Relaxed structures: LaSH

Films of LaSH with (100) faces were cut to different thicknesses. Each has the bulk's composition, and bare surfaces. Indices refer to the conventional cell of the ordered crystal (P4/nmm). The in-plane lattice was held at the bulk's, and all atoms relaxed.

The (100) surface of LaSH (P4/nmm), 4.1 Å film, relaxed in r2SCAN:
6
Lattice="4.0712 0 0 0 6.6054 0 0 0 15.0359" pbc="T T F"
S 2.036 4.258 6.235
H 0 0.383 6.558
La 2.036 1.588 7.029
La 0 5.017 8.007
H 2.036 6.223 8.478
S 0 2.347 8.8

The (100) surface of LaSH (P4/nmm), 4.1 Å film, relaxed in PBE:
6
Lattice="4.0718 0 0 0 6.5815 0 0 0 15.0359" pbc="T T F"
S 2.036 4.253 6.24
H 0 0.376 6.558
La 2.036 1.581 7.021
La 0 5 8.015
H 2.036 6.205 8.478
S 0 2.329 8.796

The (100) surface of LaSH (P4/nmm), 8.1 Å film, relaxed in r2SCAN:
12
Lattice="4.0712 0 0 0 6.6054 0 0 0 19.1077" pbc="T T F"
H 0 0.468 6.396
S 2.036 4.383 6.425
La 2.036 1.634 6.77
La 0 5.176 8.297
H 2.036 0.024 8.512
S 0 2.206 8.685
S 2.036 4.4 10.423
H 0 6.582 10.596
La 2.036 1.43 10.811
La 0 4.971 12.338
S 0 2.222 12.683
H 2.036 6.137 12.712

The (100) surface of LaSH (P4/nmm), 8.1 Å film, relaxed in PBE:
12
Lattice="4.0718 0 0 0 6.5815 0 0 0 19.1077" pbc="T T F"
H 0 0.463 6.415
S 2.036 4.38 6.423
La 2.036 1.637 6.777
La 0 5.167 8.296
H 2.036 0.029 8.527
S 0 2.196 8.688
S 2.036 4.385 10.42
H 0 6.552 10.58
La 2.036 1.415 10.811
La 0 4.945 12.331
S 0 2.202 12.685
H 2.036 6.119 12.693

The (100) surface of LaSH (P4/nmm), 12.2 Å film, relaxed in r2SCAN:
18
Lattice="4.0712 0 0 0 6.6054 0 0 0 23.1795" pbc="T T F"
H 0 0.557 6.319
S 2.036 4.435 6.466
La 2.036 1.676 6.715
La 0 5.19 8.373
H 2.036 0.091 8.514
S 0 2.256 8.64
H 0 0.031 10.542
S 2.036 4.452 10.513
La 2.036 1.45 10.671
La 0 5.155 12.508
H 2.036 6.574 12.638
S 0 2.153 12.666
S 2.036 4.349 14.539
H 0 6.514 14.665
La 2.036 1.416 14.806
La 0 4.929 16.464
S 0 2.17 16.714
H 2.036 6.049 16.86

The (100) surface of LaSH (P4/nmm), 12.2 Å film, relaxed in PBE:
18
Lattice="4.0718 0 0 0 6.5815 0 0 0 23.1795" pbc="T T F"
H 0 0.537 6.356
S 2.036 4.428 6.461
La 2.036 1.675 6.724
La 0 5.183 8.369
H 2.036 0.096 8.524
S 0 2.249 8.643
H 0 0.034 10.534
S 2.036 4.448 10.51
La 2.036 1.444 10.675
La 0 5.137 12.505
H 2.036 6.547 12.645
S 0 2.133 12.669
S 2.036 4.332 14.536
H 0 6.485 14.655
La 2.036 1.399 14.811
La 0 4.907 16.456
S 0 2.154 16.718
H 2.036 6.045 16.823

The (100) surface of LaSH (P4/nmm), 16.3 Å film, relaxed in r2SCAN:
24
Lattice="4.0712 0 0 0 6.6054 0 0 0 27.2513" pbc="T T F"
H 0 0.579 6.292
S 2.036 4.444 6.474
La 2.036 1.684 6.7
La 0 5.191 8.39
H 2.036 0.1 8.507
S 0 2.261 8.63
S 2.036 4.468 10.528
H 0 0.044 10.554
La 2.036 1.452 10.643
H 2.036 0.008 12.63
S 0 2.2 12.634
La 0 5.157 12.558
S 2.036 4.406 14.618
H 0 6.597 14.622
La 2.036 1.448 14.693
La 0 5.153 16.608
S 0 2.137 16.723
H 2.036 6.561 16.697
S 2.036 4.344 18.621
H 0 6.505 18.744
La 2.036 1.414 18.862
La 0 4.921 20.551
S 0 2.161 20.777
H 2.036 6.026 20.96

The (100) surface of LaSH (P4/nmm), 16.3 Å film, relaxed in PBE:
24
Lattice="4.0718 0 0 0 6.5815 0 0 0 27.2513" pbc="T T F"
H 0 0.541 6.344
S 2.036 4.428 6.467
La 2.036 1.674 6.71
La 0 5.18 8.383
H 2.036 0.099 8.515
S 0 2.25 8.633
H 0 0.045 10.549
S 2.036 4.463 10.526
La 2.036 1.445 10.646
H 2.036 0.008 12.634
S 0 2.183 12.636
La 0 5.141 12.556
S 2.036 4.399 14.616
H 0 6.574 14.618
La 2.036 1.44 14.695
La 0 5.136 16.605
S 0 2.118 16.726
H 2.036 6.536 16.702
S 2.036 4.331 18.619
H 0 6.483 18.736
La 2.036 1.402 18.868
La 0 4.907 20.541
S 0 2.154 20.784
H 2.036 6.041 20.907
